Computed properties of La4Al3InO4 (I4mm)

La4Al3InO4 was derived from LaInO (P4/nmm) by replacing 75% of the In by Al in an ordered pattern.

How was it computed?
The geometry is from r2SCAN (VASP, 520 eV cutoff) under symmetry constraints. Values from PBEsol (VASP), the machine-learned potential MACE-MPA-0 and N12 (VASP) follow a separate relaxation.

Computing times, on virtual CPUs of a shared Intel Xeon server
Method | k-points | One run
r2SCAN (VASP) | 6×6×6 | 3.5 min on 8 CPUs
PBEsol (VASP) | 6×6×6 | 5.3 min on 2 CPUs
N12 (VASP) | 6×6×6 | 5.2 min on 2 CPUs
MACE-MPA-0 | n/a | under 1 s on 1 CPU
One run is the wall time to compute the 12-atom cell from scratch, at fixed geometry with those k-points, plus any analysis of its bands, orbitals and charges, which differs between methods.

N12 is a nonseparable gradient functional of the Minnesota family, fitted to molecules and solids. The density of states is a broadened average over interpolated bands, and can be 20% or more from the value at the Fermi level itself.

Where are the atoms?
The crystal is tetragonal (I4mm). Its primitive cell in extended XYZ format, in Å:
12
Lattice="-4.0141 4.0141 0 -4.0141 -4.0141 0 4.0141 0 8.5167" pbc="T T T"
O 0 -4.001 8.516
O 0 -0.013 8.516
O 1.994 -2.007 8.516
O -1.994 -2.007 8.516
Al 2.007 0 4.753
Al -2.007 0 4.753
Al -4.014 -2.007 3.918
In -4.014 2.007 3.617
La -6.021 0 1.229
La -2.007 0 1.229
La 0 2.007 7.308
La 0 -2.007 7.263

What does the calculation predict?
Property | r2SCAN | PBEsol | MACE-MPA-0 | N12
Formation energy (eV/atom) | −2.140 | −1.991 | −2.046 | −1.937
Volume per atom (Å³) | 22.87 | 22.15 | 22.56 | 21.86
Density of states within 0.4 eV of E_F (states/eV per atom) | 0.41 | 0.45 | n/a | 0.46

It has no band gap in r2SCAN.

What is known of its stability?
At 0 K, MACE-MPA-0 finds it unstable, with imaginary vibration at the zone centre (down to 34i cm⁻¹).